Crystal record: CaHgBiF (P4/nmm)

This crystal was built from CaCdBiF (P4/nmm; itself made from BaCdSbF by substitution) by replacing Cd by Hg.

Method
The geometry is from r2SCAN (our DFT code, 500 eV cutoff) under symmetry constraints. Single-point runs followed with all-electron LDA (FLEUR). Values from PBEsol (our DFT code) and the machine-learned potential PET-MAD-S 1.6 follow a separate relaxation.

Computing times, on virtual CPUs of a shared Intel Xeon (Granite Rapids) server
Method | k-points | One run
r2SCAN (our DFT code) | 9×9×4 | 77 s on 1 CPU
r2SCAN (VASP) | 9×9×4 | not given
PBEsol (our DFT code) | 9×9×4 | 35 s on 1 CPU
LDA (FLEUR) | 9×9×4 | not given
SCAN (VASP) | 9×9×4 | not given
PET-MAD-S 1.6 | n/a | under 1 s on 1 CPU
One run is the wall time to compute the 8-atom cell from scratch, at fixed geometry with those k-points, plus any analysis of its bands, orbitals and charges, which differs between methods.

A machine-learned potential finds that this structure, once disturbed, distorts and gains at least 110 meV per atom. The density of states is a broadened average over interpolated bands, and can be 20% or more from the value at the Fermi level itself.

Properties
Method | Formation energy (eV/atom) | Volume per atom (Å³) | Density of states at E_F (states/eV per atom) | Highest phonon at Γ (cm⁻¹)
r2SCAN | −1.626 | 23.17 | 0.14 | n/a
PBEsol | −1.520 | 22.61 | 0.19 | 203
PET-MAD-S 1.6 | −1.616 | 23.79 | n/a | 239
LDA | n/a | n/a | 0.23 | n/a

It has no band gap in r2SCAN.

Stability
At 0 K, PBEsol finds it unstable against strain.

Structure
Tetragonal, P4/nmm (No. 129, origin choice 1), with a = 4.400 Å, c = 9.574 Å
F 2b (0, 0, 1/2)
Ca 2c (1/2, 0, 0.386)
Hg 2a (0, 0, 0)
Bi 2c (0, 1/2, 0.214)